Relaxed structures: FeIr4Rh3

Films of FeIr4Rh3 with (010) faces were cut to different thicknesses. Each has the bulk's composition, and bare surfaces. Indices refer to the conventional cell of the ordered crystal (C2/m). On the hexagonal axes of the simpler crystal in which Fe and Rh aren't told apart, (010) is of the type {11-20}. The in-plane lattice was held at the bulk's, and all atoms relaxed.

FeIr4Rh3 (C2/m), spin-polarized, relaxed in PBEsol:
{"group": "C2/m", "cell": {"a": 17.971, "b": 2.688, "c": 4.65, "beta": 104.81}, "sites": [["Fe", "2a", 0, 0, 0], ["Ir", "4i", 0.1218, 0.5, 0.9591], ["Ir", "4i", 0.1241, 0, 0.4578], ["Rh", "2d", 0, 0.5, 0.5], ["Rh", "4i", 0.2493, 0, 0.2491]]}

The (010) surface of FeIr4Rh3 (C2/m), 4.0 Å film, spin-polarized, relaxed in r2SCAN (doubtful):
24
Lattice="17.52 -0.0136 0 -0.0199 4.6798 0 0 0 15.6867" pbc="T T F"
Ir 2.142 0.906 6.61
Ir 10.963 0.945 6.618
Rh -0.01 2.34 6.597
Rh 4.361 2.324 6.59
Rh 13.139 2.342 6.59
Ir 6.538 3.721 6.618
Ir 15.359 3.76 6.61
Fe 8.75 2.333 6.654
Fe 0 0 7.843
Rh 4.337 -0.002 7.843
Rh 8.76 -0.007 7.843
Ir 6.602 1.386 7.843
Ir 15.364 1.4 7.843
Ir 2.136 3.267 7.843
Ir 10.898 3.28 7.843
Rh 13.163 4.669 7.843
Fe 8.75 2.333 9.033
Ir 2.142 0.906 9.077
Ir 10.963 0.945 9.069
Rh -0.01 2.34 9.089
Rh 4.361 2.324 9.097
Rh 13.139 2.342 9.097
Ir 6.538 3.721 9.069
Ir 15.359 3.76 9.077

The (010) surface of FeIr4Rh3 (C2/m), 4.0 Å film, spin-polarized, relaxed in PBEsol:
24
Lattice="17.3745 0.0012 0 -0.0158 4.6504 0 0 0 15.6867" pbc="T T F"
Ir 2.12 0.892 6.608
Ir 10.862 0.952 6.615
Rh -0.008 2.325 6.605
Rh 4.326 2.308 6.605
Rh 13.033 2.344 6.605
Ir 6.497 3.7 6.615
Ir 15.239 3.759 6.608
Fe 8.679 2.326 6.684
Fe 0 0 7.843
Rh 8.687 0.001 7.843
Rh 13.068 0.004 7.843
Ir 6.553 1.387 7.843
Ir 15.241 1.412 7.843
Ir 2.118 3.239 7.843
Ir 10.806 3.265 7.843
Rh 4.291 4.648 7.843
Fe 8.679 2.326 9.003
Ir 2.12 0.892 9.079
Ir 10.862 0.952 9.072
Rh -0.008 2.325 9.082
Rh 4.326 2.308 9.082
Rh 13.033 2.344 9.082
Ir 6.497 3.7 9.072
Ir 15.239 3.759 9.079

The (010) surface of FeIr4Rh3 (C2/m), 5.4 Å film, spin-polarized, relaxed in r2SCAN:
32
Lattice="17.52 -0.0136 0 -0.0199 4.6798 0 0 0 17.0301" pbc="T T F"
Rh -0.01 2.34 6.544
Ir 2.156 0.865 6.637
Rh 4.412 2.339 6.578
Rh 13.089 2.327 6.578
Ir 15.345 3.802 6.637
Fe 8.75 2.333 6.696
Ir 10.935 0.868 6.768
Ir 6.565 3.798 6.768
Ir 15.332 1.463 7.632
Ir 2.168 3.203 7.632
Fe 0 0 7.708
Rh 4.355 0.006 7.767
Rh 8.76 -0.007 7.833
Ir 6.589 1.479 7.759
Ir 10.911 3.187 7.759
Rh 13.145 4.661 7.767
Rh -0.01 2.34 9.198
Ir 2.161 0.854 9.271
Rh 4.395 2.328 9.263
Fe 8.75 2.333 9.322
Rh 13.105 2.339 9.263
Ir 15.34 3.812 9.271
Ir 10.938 0.856 9.398
Ir 6.562 3.81 9.398
Fe 0 0 10.334
Ir 15.335 1.452 10.262
Ir 2.165 3.215 10.262
Ir 6.594 1.469 10.393
Ir 10.906 3.198 10.393
Rh 8.76 -0.007 10.486
Rh 13.181 -0.008 10.452
Rh 4.319 4.674 10.452

The (010) surface of FeIr4Rh3 (C2/m), 5.4 Å film, spin-polarized, relaxed in PBEsol:
32
Lattice="17.3745 0.0012 0 -0.0158 4.6504 0 0 0 17.0301" pbc="T T F"
Rh -0.008 2.325 6.629
Rh 4.339 2.325 6.602
Rh 13.02 2.326 6.602
Ir 2.111 0.854 6.685
Ir 10.859 0.86 6.684
Fe 8.679 2.326 6.703
Ir 6.499 3.792 6.684
Ir 15.248 3.797 6.685
Ir 6.549 1.487 7.75
Ir 15.219 1.452 7.734
Ir 2.14 3.2 7.734
Ir 10.81 3.165 7.75
Fe 0 0 7.779
Rh 4.327 0.008 7.769
Rh 8.687 0.001 7.751
Rh 13.032 4.643 7.769
Ir 2.131 0.839 9.281
Ir 10.835 0.875 9.296
Rh -0.008 2.325 9.279
Rh 4.352 2.317 9.261
Fe 8.679 2.326 9.251
Rh 13.007 2.334 9.261
Ir 6.524 3.776 9.296
Ir 15.228 3.813 9.281
Fe 0 0 10.327
Ir 6.568 1.472 10.345
Ir 15.194 1.467 10.346
Ir 2.164 3.185 10.346
Ir 10.79 3.18 10.345
Rh 4.34 0.001 10.428
Rh 8.687 0.001 10.401
Rh 13.034 0.001 10.428

The (010) surface of FeIr4Rh3 (C2/m), 6.7 Å film, spin-polarized, relaxed in r2SCAN:
40
Lattice="17.52 -0.0136 0 -0.0199 4.6798 0 0 0 18.3734" pbc="T T F"
Ir 2.135 0.823 6.626
Ir 10.967 0.887 6.645
Rh -0.01 2.34 6.591
Rh 4.367 2.311 6.598
Fe 8.75 2.333 6.64
Rh 13.134 2.356 6.598
Ir 6.533 3.779 6.645
Ir 15.365 3.843 6.626
Fe 0 0 7.737
Rh 8.76 -0.007 7.722
Rh 13.176 0.001 7.758
Ir 6.592 1.465 7.788
Ir 15.344 1.502 7.775
Ir 2.156 3.165 7.775
Ir 10.908 3.201 7.788
Rh 4.324 4.665 7.758
Ir 2.127 0.732 9.187
Ir 10.919 0.802 9.187
Rh -0.01 2.34 9.187
Rh 4.367 2.321 9.187
Fe 8.75 2.333 9.187
Rh 13.133 2.346 9.187
Ir 6.581 3.864 9.187
Ir 15.373 3.934 9.187
Fe 0 0 10.636
Rh 13.176 0.001 10.616
Ir 6.592 1.465 10.586
Ir 15.344 1.502 10.598
Ir 2.156 3.165 10.598
Ir 10.908 3.201 10.586
Rh 4.324 4.665 10.616
Rh 8.76 -0.007 10.652
Ir 2.135 0.823 11.748
Ir 10.967 0.887 11.728
Fe 8.75 2.333 11.733
Ir 6.533 3.779 11.728
Ir 15.365 3.843 11.748
Rh -0.01 2.34 11.783
Rh 4.367 2.311 11.775
Rh 13.134 2.356 11.775

The (010) surface of FeIr4Rh3 (C2/m), 6.7 Å film, spin-polarized, relaxed in PBEsol:
40
Lattice="17.3745 0.0012 0 -0.0158 4.6504 0 0 0 18.3734" pbc="T T F"
Ir 2.114 0.822 6.636
Ir 10.861 0.871 6.642
Rh -0.008 2.325 6.612
Rh 4.339 2.309 6.611
Rh 13.019 2.343 6.611
Ir 6.498 3.781 6.642
Ir 15.245 3.83 6.636
Fe 8.679 2.326 6.701
Fe 0 0 7.759
Rh 8.687 0.001 7.759
Rh 13.059 0.003 7.778
Ir 6.554 1.484 7.805
Ir 15.221 1.494 7.791
Ir 2.138 3.158 7.791
Ir 10.805 3.167 7.805
Rh 4.3 4.648 7.778
Ir 2.108 0.741 9.187
Ir 10.836 0.81 9.187
Rh -0.008 2.325 9.187
Rh 4.323 2.316 9.187
Fe 8.679 2.326 9.187
Rh 13.035 2.336 9.187
Ir 6.523 3.842 9.187
Ir 15.25 3.911 9.187
Fe 0 0 10.614
Rh 8.687 0.001 10.614
Rh 13.059 0.003 10.596
Ir 6.554 1.484 10.568
Ir 15.221 1.494 10.583
Ir 2.138 3.158 10.583
Ir 10.805 3.167 10.568
Rh 4.3 4.648 10.596
Ir 2.114 0.822 11.738
Ir 10.861 0.871 11.731
Fe 8.679 2.326 11.672
Ir 6.498 3.781 11.731
Ir 15.245 3.83 11.738
Rh -0.008 2.325 11.761
Rh 4.339 2.309 11.762
Rh 13.019 2.343 11.762
